Relaxed structures: BaMnO3

The crystal structure of BaMnO3 was changed from P63mc to P63/mmc or R-3m. The composition was held, and the atoms and the lattice relaxed within each structure's symmetry.

BaMnO3 (P63/mmc), spin-polarized, unstable to distortion according to a learned potential, relaxed in PBEsol (VASP):
{"group": "P6_3/mmc", "cell": {"a": 5.635, "c": 4.848}, "sites": [["Ba", "2d", "1/3", "2/3", 0.75], ["Mn", "2a", 0, 0, 0], ["O", "6h", 0.1499, 0.2998, 0.25]]}

BaMnO3 (R-3m), spin-polarized, not the ground state, relaxed in PBEsol (VASP):
{"group": "R-3m", "cell": {"a": 5.619, "c": 20.851}, "sites": [["Ba", "3a", 0, 0, 0], ["Ba", "6c", 0, 0, 0.2186], ["Mn", "3b", 0, 0, 0.5], ["Mn", "6c", 0, 0, 0.3811], ["O", "9e", 0, 0.5, 0], ["O", "18h", 0.0365, 0.5182, 0.2252]]}
